Relaxed structures: LiTi3S6

In LiTi3S6, every S atom was replaced by O or Se. Each began in the structure of LiTi3S6, and the atoms and the lattice relaxed within its symmetry.

LiTi3Se6 (P-3m1), held on the lattice of LiTi3S6, relaxed in PBE+D3(BJ) (VASP):
{"group": "P-3m1", "cell": {"a": 3.365, "c": 17.148}, "sites": [["Li", "1b", 0, 0, 0.5], ["Se", "2d", "1/3", "2/3", 0.0908], ["Se", "2d", "1/3", "2/3", 0.4123], ["Se", "2d", "1/3", "2/3", 0.7705], ["Ti", "1a", 0, 0, 0], ["Ti", "2c", 0, 0, 0.3193]]}
